Relaxed structures: Zr5Zn4Ga

Films of Zr5Zn4Ga with (110) faces were cut to different thicknesses. Each has the bulk's composition, and bare surfaces. The in-plane lattice was held at the bulk's, and all atoms relaxed.

The (110) surface of Zr5Zn4Ga (P4/mmm), 4.4 Å film, relaxed in PBEsol:
20
Lattice="18.8251 0 0 0 4.3547 0 0 0 15.18" pbc="T T F"
Zr 7.762 2.177 6.334
Zr 11.063 2.177 6.334
Ga 9.413 0 6.407
Zr 4.152 2.177 6.508
Zr 14.673 2.177 6.508
Zn 5.977 0 6.605
Zn 12.848 0 6.605
Zr 0 2.177 6.577
Zn 2.063 0 6.791
Zn 16.762 0 6.791
Zn 2.063 2.177 8.389
Zn 16.762 2.177 8.389
Zr 0 0 8.603
Zn 5.977 2.177 8.575
Zn 12.848 2.177 8.575
Zr 4.152 0 8.672
Zr 14.673 0 8.672
Zr 7.762 0 8.846
Zr 11.063 0 8.846
Ga 9.413 2.177 8.773

The (110) surface of Zr5Zn4Ga (P4/mmm), 6.5 Å film, relaxed in PBEsol:
30
Lattice="18.8251 0 0 0 4.3547 0 0 0 17.36" pbc="T T F"
Ga 9.413 0 6.401
Zn 1.879 0 6.546
Zn 5.633 0 6.55
Zn 13.192 0 6.55
Zn 16.946 0 6.546
Zr 7.545 2.177 6.535
Zr 11.28 2.177 6.535
Zr 0 2.177 6.566
Zr 3.75 2.177 6.582
Zr 15.075 2.177 6.582
Zr 0 0 8.68
Zr 3.773 0 8.68
Zr 7.551 0 8.68
Zr 11.274 0 8.68
Zr 15.052 0 8.68
Zn 1.877 2.177 8.68
Zn 5.658 2.177 8.68
Ga 9.413 2.177 8.68
Zn 13.167 2.177 8.68
Zn 16.948 2.177 8.68
Zn 1.879 0 10.814
Zn 5.633 0 10.81
Zn 13.192 0 10.81
Zn 16.946 0 10.814
Zr 0 2.177 10.794
Zr 3.75 2.177 10.778
Zr 7.545 2.177 10.825
Zr 11.28 2.177 10.825
Zr 15.075 2.177 10.778
Ga 9.413 0 10.959

The (110) surface of Zr5Zn4Ga (P4/mmm), 8.7 Å film, relaxed in PBEsol:
40
Lattice="18.8251 0 0 0 4.3547 0 0 0 19.5399" pbc="T T F"
Ga 9.413 0 6.365
Zr 0 2.177 6.525
Zr 3.781 2.177 6.53
Zr 7.595 2.177 6.486
Zr 11.23 2.177 6.486
Zr 15.044 2.177 6.53
Zn 1.889 0 6.612
Zn 5.658 0 6.587
Zn 13.167 0 6.587
Zn 16.936 0 6.612
Zn 1.891 2.177 8.611
Zn 5.657 2.177 8.603
Ga 9.413 2.177 8.631
Zn 13.168 2.177 8.603
Zn 16.934 2.177 8.611
Zr 0 0 8.724
Zr 3.781 0 8.724
Zr 7.546 0 8.708
Zr 11.279 0 8.708
Zr 15.044 0 8.724
Zr 0 2.177 10.816
Zr 3.781 2.177 10.816
Zr 7.546 2.177 10.832
Zr 11.279 2.177 10.832
Zr 15.044 2.177 10.816
Zn 1.891 0 10.929
Zn 5.657 0 10.936
Ga 9.413 0 10.909
Zn 13.168 0 10.936
Zn 16.934 0 10.929
Zn 1.889 2.177 12.928
Zn 16.936 2.177 12.928
Zr 0 0 13.015
Zr 3.781 0 13.01
Zr 15.044 0 13.01
Zn 5.658 2.177 12.953
Zn 13.167 2.177 12.953
Zr 7.595 0 13.054
Zr 11.23 0 13.054
Ga 9.413 2.177 13.175
